Relaxed structures: Si3CGe2

In Si3CGe2, one C atom in 6 (site 1 of 2) was replaced by B or P. All runs used one cell of 36 atoms, in which the atoms and the lattice relaxed.

Si3CGe2 (Cm), relaxed in PBEsol:
{"group": "Cm", "cell": {"a": 12.117, "b": 3.596, "c": 10.348, "beta": 115.47}, "sites": [["C", "2a", 0.0067, 0.5, 0.8937], ["C", "2a", 0.1577, 0, 0.1859], ["Ge", "2a", 0.1719, 0, 0.7236], ["Ge", "2a", 0.3331, 0.5, 0.0396], ["Ge", "2a", 0.3353, 0.5, 0.5427], ["Ge", "2a", 0.4979, 0, 0.357], ["Si", "2a", 0.0119, 0, 0.5005], ["Si", "2a", 0.015, 0, 0.9992], ["Si", "2a", 0.1423, 0.5, 0.8455], ["Si", "2a", 0.1601, 0.5, 0.2884], ["Si", "2a", 0.3072, 0, 0.1651], ["Si", "2a", 0.361, 0, 0.7088]]}

B substituting for C (site 1 of 2) in Si3CGe2 (Cm), 1 in 6, relaxed in PBEsol:
36
Lattice="6.1078 -5.3731 -0.0217 -6.1078 -5.3731 0.0217 4.4756 0 -9.3804" pbc="T T T"
Si 4.669 -7.203 -9.373
Si -1.436 -5.373 -9.357
Si 4.669 -3.543 -9.373
Ge 2.266 -7.185 -8.993
Ge 8.382 -5.373 -9.022
Ge 2.266 -3.561 -8.993
Si 7.458 -7.162 -7.84
Si 1.381 -5.373 -7.83
Si 7.458 -3.584 -7.84
C 5.559 -7.19 -7.608
C -0.522 -5.373 -7.615
C 5.559 -3.556 -7.608
Si 5.146 -8.952 -6.653
Si 5.109 -5.373 -6.675
Si 5.146 -1.794 -6.653
Ge 2.852 -8.96 -6.045
Ge 2.841 -5.373 -6.036
Ge 2.852 -1.786 -6.045
Si 2.384 -7.168 -4.675
Si -3.8 -5.373 -4.676
Si 2.384 -3.578 -4.675
Ge 0.05 -7.159 -4.313
Ge 6.1 -5.373 -4.311
Ge 0.05 -3.587 -4.313
Si -0.427 -5.373 -2.801
Si -0.377 -8.936 -2.728
Si -0.377 -1.81 -2.728
Ge 3.379 -7.178 -2.601
Ge -2.788 -5.373 -2.624
Ge 3.379 -3.568 -2.601
Si 2.475 -5.373 -1.471
Si 2.433 -8.964 -1.446
Si 2.433 -1.782 -1.446
C 0.568 -8.989 -0.991
B 0.541 -5.373 -1.005
C 0.568 -1.757 -0.991

P substituting for C (site 1 of 2) in Si3CGe2 (Cm), 1 in 6, relaxed in PBEsol:
36
Lattice="6.0646 -5.5717 0.0075 -6.0646 -5.5717 -0.0075 4.399 0 -9.3239" pbc="T T T"
Si -1.475 -5.572 -9.303
Si 4.541 -7.776 -9.215
Si 4.541 -3.367 -9.215
Ge 2.18 -7.466 -8.914
Ge 2.18 -3.677 -8.914
Ge 8.245 -5.572 -8.839
Si 7.344 -7.453 -7.755
Si 1.383 -5.572 -7.788
Si 7.344 -3.691 -7.755
C -0.533 -5.572 -7.573
C 5.465 -7.644 -7.547
C 5.465 -3.5 -7.547
Si 5.122 -5.572 -6.696
Si -0.989 -7.359 -6.634
Si -0.989 -3.785 -6.634
Ge 2.785 -9.316 -5.977
Ge 2.859 -5.572 -5.997
Ge 2.785 -1.827 -5.977
Si 2.392 -7.424 -4.705
Si -3.829 -5.572 -4.684
Si 2.392 -3.72 -4.705
Ge 0.053 -7.467 -4.314
Ge 5.982 -5.572 -4.259
Ge 0.053 -3.677 -4.314
Si -0.521 -5.572 -2.993
Si -0.385 -9.284 -2.741
Si -0.385 -1.86 -2.741
Ge 3.32 -7.509 -2.601
Ge -2.847 -5.572 -2.609
Ge 3.32 -3.634 -2.601
Si 2.695 -5.572 -1.52
Si 2.418 -9.306 -1.428
Si 2.418 -1.837 -1.428
C 0.546 -9.391 -0.981
C 0.546 -1.753 -0.981
P 0.531 -5.572 -0.935
